Crystal record: WSn2PtTe8 (P3m1)

WSn2PtTe8 was derived from TaSn2PtSe8 (P3m1; itself made from SnSe2 by substitution) by replacing Se by Te, then replacing Ta by W.

The geometry is from rev-vdW-DF2 (VASP, 500 eV cutoff) under symmetry constraints. Single-point runs followed with the hybrid HSE06 (VASP) and r2SCAN+rVV10 (VASP).

Computing times, on virtual CPUs of a shared AMD EPYC server
Method | k-points | One run
rev-vdW-DF2 (VASP) | 9×9×1 | 4.3 min on 8 CPUs
r2SCAN+rVV10 (VASP) | 9×9×1 | 13 min on 2 CPUs
HSE06 (VASP) | 8×8×1 | 17 min on 16 CPUs
One run is the wall time to compute the 12-atom cell from scratch, at fixed geometry with those k-points, plus any analysis of its bands, orbitals and charges, which differs between methods. HSE06 (VASP) takes its exact exchange from every second k-point along each axis.

A machine-learned potential finds that this structure, once disturbed, distorts and gains at least 43 meV per atom. HSE06 tends to make a metal's bands too wide and its moments too large, so a GGA is often nearer to measurement. The density of states is a broadened average over interpolated bands, and can be 20% or more from the value at the Fermi level itself.

The crystal is trigonal (P3m1). Its primitive cell in fractional coordinates:
a, b, c = 4.003, 4.003, 24.538 Å; α, β, γ = 90°, 90°, 120°
Te 0.6667 0.3333 0.1749
Te 0.3333 0.6667 0.0644
Te 0.6667 0.3333 0.4481
Te 0.3333 0.6667 0.3277
Te 0.6667 0.3333 0.6915
Te 0.3333 0.6667 0.5777
Te 0.6667 0.3333 0.9095
Te 0.3333 0.6667 0.8054
Sn 0 0 0.9877
Sn 0 0 0.2524
W 0 0 0.5128
Pt 0 0 0.7479

Property | Method and value
Formation energy (eV/atom) | rev-vdW-DF2 gives −0.052
Volume per atom (Å³) | rev-vdW-DF2 gives 28.37
Density of states within 0.4 eV of E_F (states/eV per atom) | rev-vdW-DF2 gives 0.65, HSE06 gives 0.41, r2SCAN+rVV10 gives 0.56

It has no band gap in rev-vdW-DF2, and the states at the Fermi level are mainly Te p and W d. It has none in HSE06 either.